Relaxed structures: ZnS

Biaxial strain was applied to ZnS in the (0001) plane. Positive strain is tensile. The atoms and the rest of the lattice relaxed, so that the only stress is the imposed one.

ZnS (P63mc), +1% biaxial strain in the (0001) plane, relaxed in r2SCAN+D3(BJ):
{"group": "P6_3mc", "cell": {"a": 3.829, "c": 49.24}, "sites": [["S", "2a", 0, 0, 0.047], ["S", "2a", 0, 0, 0.1721], ["S", "2a", 0, 0, 0.3596], ["S", "2b", "1/3", "2/3", 0.1096], ["S", "2b", "1/3", "2/3", 0.2971], ["S", "2b", "1/3", "2/3", 0.4845], ["S", "2b", "1/3", "2/3", 0.7346], ["S", "2b", "1/3", "2/3", 0.922], ["Zn", "2a", 0, 0, 0.1249], ["Zn", "2a", 0, 0, 0.3123], ["Zn", "2a", 0, 0, 0.4997], ["Zn", "2b", "1/3", "2/3", 0.0623], ["Zn", "2b", "1/3", "2/3", 0.2499], ["Zn", "2b", "1/3", "2/3", 0.4373], ["Zn", "2b", "1/3", "2/3", 0.6874], ["Zn", "2b", "1/3", "2/3", 0.8748]]}

ZnS (P63mc), +2% biaxial strain in the (0001) plane, relaxed in r2SCAN+D3(BJ):
{"group": "P6_3mc", "cell": {"a": 3.867, "c": 48.938}, "sites": [["S", "2a", 0, 0, 0.0471], ["S", "2a", 0, 0, 0.1723], ["S", "2a", 0, 0, 0.3597], ["S", "2b", "1/3", "2/3", 0.1098], ["S", "2b", "1/3", "2/3", 0.2973], ["S", "2b", "1/3", "2/3", 0.4847], ["S", "2b", "1/3", "2/3", 0.7348], ["S", "2b", "1/3", "2/3", 0.9222], ["Zn", "2a", 0, 0, 0.1248], ["Zn", "2a", 0, 0, 0.3122], ["Zn", "2a", 0, 0, 0.4996], ["Zn", "2b", "1/3", "2/3", 0.0622], ["Zn", "2b", "1/3", "2/3", 0.2497], ["Zn", "2b", "1/3", "2/3", 0.4371], ["Zn", "2b", "1/3", "2/3", 0.6872], ["Zn", "2b", "1/3", "2/3", 0.8746]]}

ZnS (P63mc), +3% biaxial strain in the (0001) plane, relaxed in r2SCAN+D3(BJ):
{"group": "P6_3mc", "cell": {"a": 3.904, "c": 48.646}, "sites": [["S", "2a", 0, 0, 0.0473], ["S", "2a", 0, 0, 0.1725], ["S", "2a", 0, 0, 0.3599], ["S", "2b", "1/3", "2/3", 0.11], ["S", "2b", "1/3", "2/3", 0.2974], ["S", "2b", "1/3", "2/3", 0.4848], ["S", "2b", "1/3", "2/3", 0.735], ["S", "2b", "1/3", "2/3", 0.9224], ["Zn", "2a", 0, 0, 0.1246], ["Zn", "2a", 0, 0, 0.312], ["Zn", "2a", 0, 0, 0.4994], ["Zn", "2b", "1/3", "2/3", 0.062], ["Zn", "2b", "1/3", "2/3", 0.2495], ["Zn", "2b", "1/3", "2/3", 0.4369], ["Zn", "2b", "1/3", "2/3", 0.6871], ["Zn", "2b", "1/3", "2/3", 0.8745]]}

ZnS (P63mc), +3% biaxial strain in the (0001) plane, other dimensions held, relaxed in r2SCAN+D3(BJ):
{"group": "P6_3mc", "cell": {"a": 3.904, "c": 49.552}, "sites": [["S", "2a", 0, 0, 0.0471], ["S", "2a", 0, 0, 0.1722], ["S", "2a", 0, 0, 0.3597], ["S", "2b", "1/3", "2/3", 0.1098], ["S", "2b", "1/3", "2/3", 0.2972], ["S", "2b", "1/3", "2/3", 0.4846], ["S", "2b", "1/3", "2/3", 0.7347], ["S", "2b", "1/3", "2/3", 0.9221], ["Zn", "2a", 0, 0, 0.1248], ["Zn", "2a", 0, 0, 0.3122], ["Zn", "2a", 0, 0, 0.4996], ["Zn", "2b", "1/3", "2/3", 0.0622], ["Zn", "2b", "1/3", "2/3", 0.2497], ["Zn", "2b", "1/3", "2/3", 0.4372], ["Zn", "2b", "1/3", "2/3", 0.6873], ["Zn", "2b", "1/3", "2/3", 0.8747]]}
